Orthorhombic SrZrGe2 from first principles

SrZrGe2 was built from SrZrGa2 (Amm2; itself made from NdGa by substitution) by replacing Ga by Ge.

Structure relaxed by PBEsol in the program VASP. Relaxed separately: the machine-learned potential PET-OMAD-S.

Computing times, on virtual CPUs of a shared server
Method | k-points | One run
PBEsol (VASP) | 10×11×11 | 2.3 min on 6 CPUs
PET-OMAD-S | n/a | under 1 s on 1 CPU
One run is the wall time to compute the 4-atom cell from scratch, at fixed geometry with those k-points, plus any analysis of its bands, orbitals and charges, which differs between methods.

The density of states is a broadened average over interpolated bands, and can be 20% or more from the value at the Fermi level itself. The Fermi velocity is from interpolated bands, which at times puts it 10 to 20% too low.

Formation energy (eV/atom): PBEsol gives −0.519, PET-OMAD-S gives −0.549
Volume per atom (Å³): PBEsol gives 23.03, PET-OMAD-S gives 22.66
Bulk modulus (GPa): PET-OMAD-S gives 57
Density of states at E_F (states/eV per atom): PBEsol gives 0.52
Mean Fermi velocity (10⁵ m/s): PBEsol gives 4.0

It has no band gap in PBEsol, and the states at the Fermi level are mainly Zr d.

At 0 K, PET-OMAD-S finds no imaginary vibration in a supercell of 64 atoms.

The crystal is orthorhombic (Amm2). Its primitive cell in JSON:
{"lattice_angstrom": [[0.0, 3.8813, 0.0], [5.801, 0.0, 2.0461], [5.801, 0.0, -2.0461]], "species": ["Ge", "Ge", "Sr", "Zr"], "fractional": [[0.5, 0.4084, 0.4084], [0.0, 0.5577, 0.5577], [0.5, 0.1525, 0.1525], [0.0, 0.8814, 0.8814]]}